Relaxed structures: AgAlS2

Superlattices of AgAlS2 and AuAlS2 were built with (0001) interfaces. Each has n planes of Ag and then n of Au, and n was varied. Each stands free: its atoms and lattice relaxed, so the two kinds of layer share one in-plane lattice. The two pure crystals are given unstrained, in the same structure.

AgAuAl2S4 (P3m1), 1 + 1 superlattice, unstable to distortion according to a learned potential, relaxed in PBEsol:
{"group": "P3m1", "cell": {"a": 3.489, "c": 13.499}, "sites": [["Ag", "1a", 0, 0, 0.5007], ["Al", "1c", "2/3", "1/3", 0.2315], ["Al", "1c", "2/3", "1/3", 0.7327], ["Au", "1a", 0, 0, 0.9959], ["S", "1a", 0, 0, 0.3239], ["S", "1a", 0, 0, 0.8247], ["S", "1b", "1/3", "2/3", 0.1267], ["S", "1b", "1/3", "2/3", 0.6289]]}

AgAuAl2S4 (P3m1), 1 + 1 superlattice, unstable to distortion according to a learned potential, relaxed in r2SCAN:
{"group": "P3m1", "cell": {"a": 3.51, "c": 13.694}, "sites": [["Ag", "1a", 0, 0, 0.4993], ["Al", "1c", "2/3", "1/3", 0.2315], ["Al", "1c", "2/3", "1/3", 0.7331], ["Au", "1a", 0, 0, 0.9932], ["S", "1a", 0, 0, 0.3228], ["S", "1a", 0, 0, 0.8237], ["S", "1b", "1/3", "2/3", 0.1297], ["S", "1b", "1/3", "2/3", 0.6318]]}

AgAuAl2S4 (P3m1), 2 + 2 superlattice, unstable to distortion according to a learned potential, relaxed in HSE06:
{"group": "P3m1", "cell": {"a": 3.511, "c": 27.368}, "sites": [["Ag", "1a", 0, 0, 0.4991], ["Ag", "1a", 0, 0, 0.7503], ["Al", "1c", "2/3", "1/3", 0.1161], ["Al", "1c", "2/3", "1/3", 0.3649], ["Al", "1c", "2/3", "1/3", 0.616], ["Al", "1c", "2/3", "1/3", 0.8672], ["Au", "1a", 0, 0, 0.2464], ["Au", "1a", 0, 0, 0.9975], ["S", "1a", 0, 0, 0.1612], ["S", "1a", 0, 0, 0.4104], ["S", "1a", 0, 0, 0.6615], ["S", "1a", 0, 0, 0.9123], ["S", "1b", "1/3", "2/3", 0.0654], ["S", "1b", "1/3", "2/3", 0.3142], ["S", "1b", "1/3", "2/3", 0.5656], ["S", "1b", "1/3", "2/3", 0.8168]]}

AgAuAl2S4 (P3m1), 2 + 2 superlattice, unstable to distortion according to a learned potential, relaxed in PBEsol:
{"group": "P3m1", "cell": {"a": 3.489, "c": 27.0}, "sites": [["Ag", "1a", 0, 0, 0.5001], ["Ag", "1a", 0, 0, 0.7506], ["Al", "1c", "2/3", "1/3", 0.1161], ["Al", "1c", "2/3", "1/3", 0.3655], ["Al", "1c", "2/3", "1/3", 0.616], ["Al", "1c", "2/3", "1/3", 0.8667], ["Au", "1a", 0, 0, 0.2476], ["Au", "1a", 0, 0, 0.9982], ["S", "1a", 0, 0, 0.162], ["S", "1a", 0, 0, 0.4117], ["S", "1a", 0, 0, 0.6623], ["S", "1a", 0, 0, 0.9126], ["S", "1b", "1/3", "2/3", 0.0637], ["S", "1b", "1/3", "2/3", 0.3131], ["S", "1b", "1/3", "2/3", 0.5641], ["S", "1b", "1/3", "2/3", 0.8147]]}

AgAuAl2S4 (P3m1), 2 + 2 superlattice, unstable to distortion according to a learned potential, relaxed in r2SCAN:
{"group": "P3m1", "cell": {"a": 3.51, "c": 27.385}, "sites": [["Ag", "1a", 0, 0, 0.4993], ["Ag", "1a", 0, 0, 0.7501], ["Al", "1c", "2/3", "1/3", 0.1162], ["Al", "1c", "2/3", "1/3", 0.3654], ["Al", "1c", "2/3", "1/3", 0.6161], ["Al", "1c", "2/3", "1/3", 0.8669], ["Au", "1a", 0, 0, 0.2462], ["Au", "1a", 0, 0, 0.9969], ["S", "1a", 0, 0, 0.1614], ["S", "1a", 0, 0, 0.411], ["S", "1a", 0, 0, 0.6618], ["S", "1a", 0, 0, 0.9122], ["S", "1b", "1/3", "2/3", 0.0653], ["S", "1b", "1/3", "2/3", 0.3145], ["S", "1b", "1/3", "2/3", 0.5655], ["S", "1b", "1/3", "2/3", 0.8162]]}

AgAuAl2S4 (P3m1), 3 + 3 superlattice, unstable to distortion according to a learned potential, relaxed in HSE06:
{"group": "P3m1", "cell": {"a": 3.511, "c": 41.053}, "sites": [["Ag", "1a", 0, 0, 0.4991], ["Ag", "1a", 0, 0, 0.6665], ["Ag", "1a", 0, 0, 0.8339], ["Al", "1c", "2/3", "1/3", 0.0778], ["Al", "1c", "2/3", "1/3", 0.2437], ["Al", "1c", "2/3", "1/3", 0.4096], ["Al", "1c", "2/3", "1/3", 0.577], ["Al", "1c", "2/3", "1/3", 0.7444], ["Al", "1c", "2/3", "1/3", 0.9118], ["Au", "1a", 0, 0, 0.1646], ["Au", "1a", 0, 0, 0.3306], ["Au", "1a", 0, 0, 0.9987], ["S", "1a", 0, 0, 0.1078], ["S", "1a", 0, 0, 0.2738], ["S", "1a", 0, 0, 0.4399], ["S", "1a", 0, 0, 0.6073], ["S", "1a", 0, 0, 0.7747], ["S", "1a", 0, 0, 0.9419], ["S", "1b", "1/3", "2/3", 0.044], ["S", "1b", "1/3", "2/3", 0.2099], ["S", "1b", "1/3", "2/3", 0.3758], ["S", "1b", "1/3", "2/3", 0.5434], ["S", "1b", "1/3", "2/3", 0.7108], ["S", "1b", "1/3", "2/3", 0.8782]]}

AgAuAl2S4 (P3m1), 3 + 3 superlattice, unstable to distortion according to a learned potential, relaxed in PBEsol:
{"group": "P3m1", "cell": {"a": 3.489, "c": 40.508}, "sites": [["Ag", "1a", 0, 0, 0.4999], ["Ag", "1a", 0, 0, 0.6669], ["Ag", "1a", 0, 0, 0.8339], ["Al", "1c", "2/3", "1/3", 0.0776], ["Al", "1c", "2/3", "1/3", 0.2439], ["Al", "1c", "2/3", "1/3", 0.4101], ["Al", "1c", "2/3", "1/3", 0.5772], ["Al", "1c", "2/3", "1/3", 0.7442], ["Al", "1c", "2/3", "1/3", 0.9113], ["Au", "1a", 0, 0, 0.1652], ["Au", "1a", 0, 0, 0.3316], ["Au", "1a", 0, 0, 0.9989], ["S", "1a", 0, 0, 0.1082], ["S", "1a", 0, 0, 0.2745], ["S", "1a", 0, 0, 0.441], ["S", "1a", 0, 0, 0.608], ["S", "1a", 0, 0, 0.775], ["S", "1a", 0, 0, 0.9419], ["S", "1b", "1/3", "2/3", 0.0427], ["S", "1b", "1/3", "2/3", 0.209], ["S", "1b", "1/3", "2/3", 0.3753], ["S", "1b", "1/3", "2/3", 0.5426], ["S", "1b", "1/3", "2/3", 0.7096], ["S", "1b", "1/3", "2/3", 0.8767]]}

AgAuAl2S4 (P3m1), 3 + 3 superlattice, unstable to distortion according to a learned potential, relaxed in r2SCAN:
{"group": "P3m1", "cell": {"a": 3.51, "c": 41.088}, "sites": [["Ag", "1a", 0, 0, 0.4993], ["Ag", "1a", 0, 0, 0.6665], ["Ag", "1a", 0, 0, 0.8336], ["Al", "1c", "2/3", "1/3", 0.0777], ["Al", "1c", "2/3", "1/3", 0.2439], ["Al", "1c", "2/3", "1/3", 0.41], ["Al", "1c", "2/3", "1/3", 0.5772], ["Al", "1c", "2/3", "1/3", 0.7443], ["Al", "1c", "2/3", "1/3", 0.9115], ["Au", "1a", 0, 0, 0.1643], ["Au", "1a", 0, 0, 0.3305], ["Au", "1a", 0, 0, 0.9982], ["S", "1a", 0, 0, 0.1079], ["S", "1a", 0, 0, 0.274], ["S", "1a", 0, 0, 0.4404], ["S", "1a", 0, 0, 0.6076], ["S", "1a", 0, 0, 0.7748], ["S", "1a", 0, 0, 0.9417], ["S", "1b", "1/3", "2/3", 0.0438], ["S", "1b", "1/3", "2/3", 0.2099], ["S", "1b", "1/3", "2/3", 0.3761], ["S", "1b", "1/3", "2/3", 0.5434], ["S", "1b", "1/3", "2/3", 0.7106], ["S", "1b", "1/3", "2/3", 0.8777]]}

AuAlS2 (P3m1), unstable to distortion according to a learned potential, relaxed in PBEsol:
{"group": "P3m1", "cell": {"a": 3.481, "c": 6.751}, "sites": [["Al", "1b", "1/3", "2/3", 0.4652], ["Au", "1a", 0, 0, 0.9924], ["S", "1a", 0, 0, 0.6503], ["S", "1c", "2/3", "1/3", 0.2571]]}

AuAlS2 (P3m1), unstable to distortion according to a learned potential, relaxed in r2SCAN:
{"group": "P3m1", "cell": {"a": 3.502, "c": 6.848}, "sites": [["Al", "1b", "1/3", "2/3", 0.4658], ["Au", "1a", 0, 0, 0.9869], ["S", "1a", 0, 0, 0.6485], ["S", "1c", "2/3", "1/3", 0.2639]]}
